Tetragonal CoNi5Ir from first principles

CoNi5Ir was built from CoCu5Al (I4mm; itself made from Cu by substitution) by replacing Cu by Ni, then replacing Al by Ir.

How was it computed?
r2SCAN: meta-GGA DFT (VASP), gave the structure
PBEsol: plane-wave DFT (VASP), relaxed for itself
PET-OMat-S: machine-learned potential, relaxed for itself
OFR2: meta-GGA DFT (VASP), at the r2SCAN geometry

Computing times, on virtual CPUs of a shared Intel Xeon server
Method | k-points | One run
r2SCAN (VASP) | 15×15×15 | not given
PBEsol (VASP) | 15×15×15 | not given
OFR2 (VASP) | 15×15×15 | not given
PET-OMat-S | n/a | under 1 s on 1 CPU
PBEsol+DMFT (w2dynamics) | 14×14×14 | 24 min on 16 CPUs
One run is the wall time to compute the 7-atom cell from scratch, at fixed geometry with those k-points, plus any analysis of its bands, orbitals and charges, which differs between methods. DMFT's k-points and times are for primitive cells, which can have fewer atoms, and one run covers its bands and all the iterations of its loop.

r2SCAN tends to overstate a metal's moments. OFR2 is an orbital-free form of r2SCAN, made for metals, which takes the density's Laplacian in place of the kinetic energy density. The density of states is a broadened average over interpolated bands, and can be 20% or more from the value at the Fermi level itself. The spins were started parallel, and another order may lie lower.

Where are the atoms?
The crystal is tetragonal (I4mm). Its primitive cell in fractional coordinates:
a, b, c = 2.538, 2.538, 12.395 Å; α, β, γ = 95.88°, 84.12°, 90°
Ir 0.7133 0.2867 0.5735
Co 0.8615 0.1385 0.277
Ni 0.9996 0.0004 0.0008
Ni 0.4302 0.5698 0.1396
Ni 0.291 0.709 0.418
Ni 0.1371 0.8629 0.7259
Ni 0.5674 0.4326 0.8652

What is known of its stability?
At 0 K, PET-OMat-S finds no imaginary vibration at the zone centre. In r2SCAN it is unstable against its elements.

What does the calculation predict?
Formation energy (eV/atom): r2SCAN gives 0.049, PBEsol gives 0.053, PET-OMat-S gives 0.046
Spin moment per atom (μB): r2SCAN gives 0.88, PBEsol gives 0.63, OFR2 gives 0.70
Volume per atom (Å³): r2SCAN gives 11.29, PBEsol gives 11.04, PET-OMat-S gives 11.46
Bulk modulus (GPa): PET-OMat-S gives 212
Density of states at E_F (states/eV per atom): r2SCAN gives 1.22, PBEsol gives 1.54, OFR2 gives 1.43

It has no band gap in r2SCAN, and the states at the Fermi level are mainly Ni d. Dynamical mean-field theory (PBEsol+DMFT in w2dynamics; U = 7.3 eV and J = 0.88 eV on Co d; U = 8.5 eV and J = 0.93 eV on Ni d) describes the paramagnet at 600 K. Such results depend on U and J. The paramagnet is a metal whose quasiparticles are damped, so its mass enhancement is rough. It has a mass enhancement of 2.5 and unscreened d moments of up to 1.3 μB.